Relaxed structures: Mg3ZnS4

The crystal structure of Mg3ZnS4 at 6 GPa was changed from R-3m to P4/mmm, Pm-3m or Cmmm. The composition was held, and the atoms and the lattice relaxed at 6 GPa within each structure's symmetry.

Mg3ZnS4 (P4/mmm), at 6 GPa, relaxed in PBEsol (Quantum ESPRESSO):
{"group": "P4/mmm", "cell": {"a": 3.558, "c": 10.061}, "sites": [["Mg", "1b", 0, 0, 0.5], ["Mg", "2h", 0.5, 0.5, 0.248], ["S", "1c", 0.5, 0.5, 0], ["S", "1d", 0.5, 0.5, 0.5], ["S", "2g", 0, 0, 0.2461], ["Zn", "1a", 0, 0, 0]]}

Mg3ZnS4 (Pm-3m), at 6 GPa, relaxed in PBEsol (Quantum ESPRESSO):
{"group": "Pm-3m", "cell": {"a": 5.031}, "sites": [["Mg", "3c", 0, 0.5, 0.5], ["S", "1b", 0.5, 0.5, 0.5], ["S", "3d", 0, 0, 0.5], ["Zn", "1a", 0, 0, 0]]}

Mg3ZnS4 (Cmmm), at 6 GPa, relaxed in PBEsol (Quantum ESPRESSO):
{"group": "Cmmm", "cell": {"a": 7.111, "b": 10.073, "c": 3.559}, "sites": [["Mg", "2b", 0, 0.5, 0], ["Mg", "4f", 0.25, 0.25, 0.5], ["S", "4h", 0.2438, 0, 0.5], ["S", "4i", 0, 0.2482, 0], ["Zn", "2a", 0, 0, 0]]}
